Relaxed structures: ScInN2

Biaxial strain was applied to ScInN2 in the (0001) plane. Positive strain is tensile. Indices refer to the conventional cell of the ordered crystal (R-3m). On the cubic axes of the simpler crystal in which Sc and In aren't told apart, (0001) is of the type {111}. The atoms and the rest of the lattice relaxed, so that the only stress is the imposed one.

ScInN2 (R-3m), -2.4% biaxial strain in the (0001) plane, other dimensions held, relaxed in PBEsol:
{"group": "R-3m", "cell": {"a": 3.171, "c": 15.551}, "sites": [["In", "3b", 0, 0, 0.5], ["N", "6c", 0, 0, 0.2543], ["Sc", "3a", 0, 0, 0]]}
